Relaxed structures: PbSn2Se2Te

In PbSn2Se2Te, every Pb atom was replaced by Ge or Cd. Each began in the structure of PbSn2Se2Te, and the atoms and the lattice relaxed within its symmetry.

CdSn2Se2Te (Cmc21), held on the lattice of PbSn2Se2Te, relaxed in PBEsol (VASP):
{"group": "Cmc2_1", "cell": {"a": 18.335, "b": 6.206, "c": 6.232}, "sites": [["Cd", "4a", 0, 0.2578, 0.5109], ["Se", "8b", 0.1579, 0.2276, 0.4796], ["Sn", "8b", 0.1674, 0.2253, 0.0262], ["Te", "4a", 0, 0.2556, 0.9893]]}
